Relaxed structures: BaLa2Se3

Films of BaLa2Se3 with (10-10) faces were cut to different thicknesses. Each has the bulk's composition, and bare surfaces. Indices refer to the conventional cell of the ordered crystal (P-3m1). The in-plane lattice was held at the bulk's, and all atoms relaxed.

BaLa2Se3 (P-3m1), relaxed in r2SCAN+rVV10:
{"group": "P-3m1", "cell": {"a": 4.384, "c": 10.922}, "sites": [["Ba", "1a", 0, 0, 0], ["La", "2d", "1/3", "2/3", 0.3463], ["Se", "1b", 0, 0, 0.5], ["Se", "2d", "1/3", "2/3", 0.8147]]}

The (10-10) surface of BaLa2Se3 (P-3m1), 3.8 Å film, relaxed in r2SCAN:
6
Lattice="4.4064 0 0 0 10.9695 0 0 0 15.5047" pbc="T T F"
La 0 3.838 6.728
Se 0 8.947 6.796
Ba 2.203 0 7.752
Se 2.203 5.485 7.752
Se 0 2.022 8.709
La 0 7.132 8.777

The (10-10) surface of BaLa2Se3 (P-3m1), 3.8 Å film, relaxed in PBEsol:
6
Lattice="4.3382 0 0 0 10.8212 0 0 0 15.5047" pbc="T T F"
La 0 3.762 6.755
Se 0 8.829 6.752
Ba 2.169 0 7.752
Se 2.169 5.411 7.752
La 0 7.059 8.75
Se 0 1.992 8.753

The (10-10) surface of BaLa2Se3 (P-3m1), 3.8 Å film, relaxed in r2SCAN+rVV10:
6
Lattice="4.3842 0 0 0 10.9213 0 0 0 15.5047" pbc="T T F"
La 0 3.829 6.7
Se 0 8.889 6.81
Ba 2.192 0 7.752
Se 2.192 5.461 7.752
Se 0 2.033 8.695
La 0 7.092 8.805

The (10-10) surface of BaLa2Se3 (P-3m1), 7.5 Å film, relaxed in r2SCAN:
12
Lattice="4.4064 0 0 0 10.9695 0 0 0 19.2617" pbc="T T F"
Se 0 8.912 6.539
La 0 3.751 6.691
Ba 2.203 10.874 7.398
Se 2.203 5.409 7.81
La 0 7.302 8.824
Se 0 1.979 8.99
Se 2.203 8.991 10.272
La 2.203 3.667 10.438
Se 0 5.56 11.452
Ba 0 0.096 11.864
La 2.203 7.219 12.571
Se 2.203 2.058 12.723

The (10-10) surface of BaLa2Se3 (P-3m1), 7.5 Å film, relaxed in PBEsol:
12
Lattice="4.3382 0 0 0 10.8212 0 0 0 19.2617" pbc="T T F"
Se 0 8.752 6.599
La 0 3.741 6.794
Ba 2.169 10.674 7.482
Se 2.169 5.383 7.775
La 0 7.182 8.914
Se 0 1.917 8.996
La 2.169 3.639 10.347
Se 2.169 8.905 10.266
Se 0 5.439 11.487
Ba 0 0.147 11.78
La 2.169 7.08 12.468
Se 2.169 2.069 12.663

The (10-10) surface of BaLa2Se3 (P-3m1), 7.5 Å film, relaxed in r2SCAN+rVV10:
12
Lattice="4.3842 0 0 0 10.9213 0 0 0 19.2617" pbc="T T F"
Se 0 8.857 6.543
La 0 3.737 6.696
Ba 2.192 10.82 7.414
Se 2.192 5.39 7.811
La 0 7.269 8.838
Se 0 1.959 8.99
Se 2.192 8.962 10.271
La 2.192 3.652 10.423
Se 0 5.532 11.45
Ba 0 0.102 11.848
La 2.192 7.184 12.566
Se 2.192 2.064 12.719

The (10-10) surface of BaLa2Se3 (P-3m1), 11.3 Å film, relaxed in r2SCAN:
18
Lattice="4.4064 0 0 0 10.9695 0 0 0 23.0187" pbc="T T F"
Se 0 8.817 6.552
La 0 3.851 6.685
Ba 2.203 10.805 7.301
Se 2.203 5.453 7.783
Se 0 2.008 8.933
La 0 7.266 8.921
Se 2.203 9.019 10.188
La 2.203 3.744 10.299
Ba 0 0 11.509
Se 0 5.485 11.509
La 2.203 7.226 12.72
Se 2.203 1.95 12.83
La 0 3.703 14.098
Se 0 8.962 14.086
Se 2.203 5.516 15.236
Ba 2.203 0.164 15.718
La 0 7.118 16.333
Se 0 2.152 16.466

The (10-10) surface of BaLa2Se3 (P-3m1), 11.3 Å film, relaxed in PBEsol:
18
Lattice="4.3382 0 0 0 10.8212 0 0 0 23.0187" pbc="T T F"
Se 0 8.686 6.616
La 0 3.81 6.786
Ba 2.169 10.637 7.412
Se 2.169 5.395 7.821
Se 0 1.969 8.97
La 0 7.156 8.988
Se 2.169 8.901 10.201
La 2.169 3.693 10.321
Ba 0 0 11.509
Se 0 5.411 11.509
La 2.169 7.128 12.698
Se 2.169 1.92 12.817
La 0 3.665 14.031
Se 0 8.853 14.049
Se 2.169 5.427 15.198
Ba 2.169 0.184 15.607
La 0 7.011 16.233
Se 0 2.135 16.402

The (10-10) surface of BaLa2Se3 (P-3m1), 11.3 Å film, relaxed in r2SCAN+rVV10:
18
Lattice="4.3842 0 0 0 10.9213 0 0 0 23.0187" pbc="T T F"
Se 0 8.766 6.563
La 0 3.832 6.693
Ba 2.192 10.757 7.327
Se 2.192 5.43 7.796
Se 0 1.99 8.939
La 0 7.232 8.937
Se 2.192 8.984 10.19
La 2.192 3.72 10.303
Ba 0 0 11.509
Se 0 5.461 11.509
La 2.192 7.201 12.715
Se 2.192 1.937 12.829
La 0 3.689 14.082
Se 0 8.931 14.08
Se 2.192 5.491 15.223
Ba 2.192 0.165 15.691
La 0 7.089 16.325
Se 0 2.155 16.455

The (10-10) surface of BaLa2Se3 (P-3m1), 15.0 Å film, relaxed in r2SCAN:
24
Lattice="4.4064 0 0 0 10.9695 0 0 0 26.7757" pbc="T T F"
Se 0 8.862 6.541
La 0 3.856 6.639
Ba 2.203 10.85 7.289
Se 2.203 5.475 7.741
Se 0 2.018 8.892
La 0 7.273 8.872
Se 2.203 8.98 10.198
La 2.203 3.757 10.257
Ba 0 0.021 11.428
Se 0 5.506 11.471
Se 2.203 2 12.793
La 2.203 7.178 12.779
La 0 3.791 13.997
Se 0 8.969 13.983
Se 2.203 5.463 15.304
Ba 2.203 10.949 15.348
La 0 7.213 16.518
Se 0 1.99 16.577
La 2.203 3.696 17.904
Se 2.203 8.952 17.884
Se 0 5.494 19.034
Ba 0 0.12 19.487
La 2.203 7.114 20.137
Se 2.203 2.108 20.234

The (10-10) surface of BaLa2Se3 (P-3m1), 15.0 Å film, relaxed in PBEsol:
24
Lattice="4.3382 0 0 0 10.8212 0 0 0 26.7757" pbc="T T F"
Se 0 8.725 6.642
La 0 3.812 6.77
Ba 2.169 10.672 7.443
Se 2.169 5.419 7.791
Se 0 1.972 8.959
La 0 7.149 8.969
Se 2.169 8.86 10.244
La 2.169 3.704 10.285
Ba 0 0.027 11.467
Se 0 5.419 11.516
Se 2.169 1.979 12.802
La 2.169 7.093 12.777
La 0 3.728 13.999
Se 0 8.842 13.974
Se 2.169 5.402 15.26
Ba 2.169 10.794 15.309
Se 0 1.961 16.532
La 0 7.117 16.491
La 2.169 3.672 17.807
Se 2.169 8.85 17.817
Se 0 5.402 18.984
Ba 0 0.149 19.333
La 2.169 7.009 20.006
Se 2.169 2.096 20.134

The (10-10) surface of BaLa2Se3 (P-3m1), 15.0 Å film, relaxed in r2SCAN+rVV10:
24
Lattice="4.3842 0 0 0 10.9213 0 0 0 26.7757" pbc="T T F"
Se 0 8.805 6.563
La 0 3.838 6.655
Ba 2.192 10.795 7.326
Se 2.192 5.45 7.764
Se 0 2.002 8.905
La 0 7.236 8.901
Se 2.192 8.946 10.21
La 2.192 3.732 10.271
Ba 0 0.024 11.439
Se 0 5.477 11.482
Se 2.192 1.988 12.799
La 2.192 7.152 12.777
La 0 3.769 13.998
Se 0 8.934 13.977
Se 2.192 5.445 15.293
Ba 2.192 10.897 15.337
La 0 7.189 16.505
Se 0 1.975 16.565
La 2.192 3.685 17.874
Se 2.192 8.92 17.871
Se 0 5.472 19.012
Ba 0 0.126 19.45
La 2.192 7.083 20.121
Se 2.192 2.116 20.212
